Relaxed structures: Al2B3N4P

In Al2B3N4P, every P atom was replaced by As or Sb. Each began in the structure of Al2B3N4P, and the atoms and the lattice relaxed within its symmetry.

Al2B3N4P (Imm2), relaxed in r2SCAN:
{"group": "Imm2", "cell": {"a": 2.898, "b": 2.905, "c": 20.864}, "sites": [["Al", "2b", 0, 0.5, 0.2016], ["Al", "2b", 0, 0.5, 0.5914], ["B", "2b", 0, 0.5, 0.4137], ["B", "2b", 0, 0.5, 0.7977], ["B", "2b", 0, 0.5, 0.9957], ["N", "2a", 0, 0, 0.036], ["N", "2a", 0, 0, 0.2566], ["N", "2a", 0, 0, 0.4551], ["N", "2a", 0, 0, 0.6465], ["P", "2a", 0, 0, 0.8558]]}

Al2B3N4P (Imm2), relaxed in PBEsol:
{"group": "Imm2", "cell": {"a": 2.889, "b": 2.896, "c": 20.901}, "sites": [["Al", "2b", 0, 0.5, 0.2019], ["Al", "2b", 0, 0.5, 0.591], ["B", "2b", 0, 0.5, 0.4142], ["B", "2b", 0, 0.5, 0.7977], ["B", "2b", 0, 0.5, 0.9953], ["N", "2a", 0, 0, 0.0351], ["N", "2a", 0, 0, 0.2574], ["N", "2a", 0, 0, 0.4549], ["N", "2a", 0, 0, 0.6464], ["P", "2a", 0, 0, 0.856]]}

Al2B3N4As (Imm2), relaxed in PBEsol:
{"group": "Imm2", "cell": {"a": 2.925, "b": 2.932, "c": 21.114}, "sites": [["Al", "2a", 0, 0, 0.1998], ["Al", "2a", 0, 0, 0.5912], ["As", "2b", 0, 0.5, 0.8559], ["B", "2a", 0, 0, 0.4182], ["B", "2a", 0, 0, 0.7934], ["B", "2a", 0, 0, 0.9974], ["N", "2b", 0, 0.5, 0.0365], ["N", "2b", 0, 0.5, 0.2543], ["N", "2b", 0, 0.5, 0.4578], ["N", "2b", 0, 0.5, 0.6455]]}

Al2B3N4Sb (Imm2), unstable to distortion according to a learned potential, relaxed in PBEsol:
{"group": "Imm2", "cell": {"a": 2.797, "b": 2.845, "c": 26.425}, "sites": [["Al", "2b", 0, 0.5, 0.4094], ["Al", "2b", 0, 0.5, 0.8204], ["B", "2b", 0, 0.5, 0.2469], ["B", "2b", 0, 0.5, 0.5501], ["B", "2b", 0, 0.5, 0.9866], ["N", "2a", 0, 0, 0.0201], ["N", "2a", 0, 0, 0.2746], ["N", "2a", 0, 0, 0.4549], ["N", "2a", 0, 0, 0.8649], ["Sb", "2a", 0, 0, 0.6221]]}

Al2B3N4As (Imm2), held on the lattice of Al2B3N4P, relaxed in r2SCAN:
{"group": "Imm2", "cell": {"a": 2.898, "b": 2.905, "c": 20.863}, "sites": [["Al", "2b", 0, 0.5, 0.1997], ["Al", "2b", 0, 0.5, 0.5915], ["As", "2a", 0, 0, 0.8557], ["B", "2b", 0, 0.5, 0.4179], ["B", "2b", 0, 0.5, 0.7933], ["B", "2b", 0, 0.5, 0.9977], ["N", "2a", 0, 0, 0.0371], ["N", "2a", 0, 0, 0.2537], ["N", "2a", 0, 0, 0.4579], ["N", "2a", 0, 0, 0.6456]]}

Al2B3N4As (Imm2), held on the lattice of Al2B3N4P, relaxed in PBEsol:
{"group": "Imm2", "cell": {"a": 2.889, "b": 2.897, "c": 20.899}, "sites": [["Al", "2b", 0, 0.5, 0.1998], ["Al", "2b", 0, 0.5, 0.5912], ["As", "2a", 0, 0, 0.856], ["B", "2b", 0, 0.5, 0.4186], ["B", "2b", 0, 0.5, 0.793], ["B", "2b", 0, 0.5, 0.9974], ["N", "2a", 0, 0, 0.0362], ["N", "2a", 0, 0, 0.2545], ["N", "2a", 0, 0, 0.4578], ["N", "2a", 0, 0, 0.6455]]}
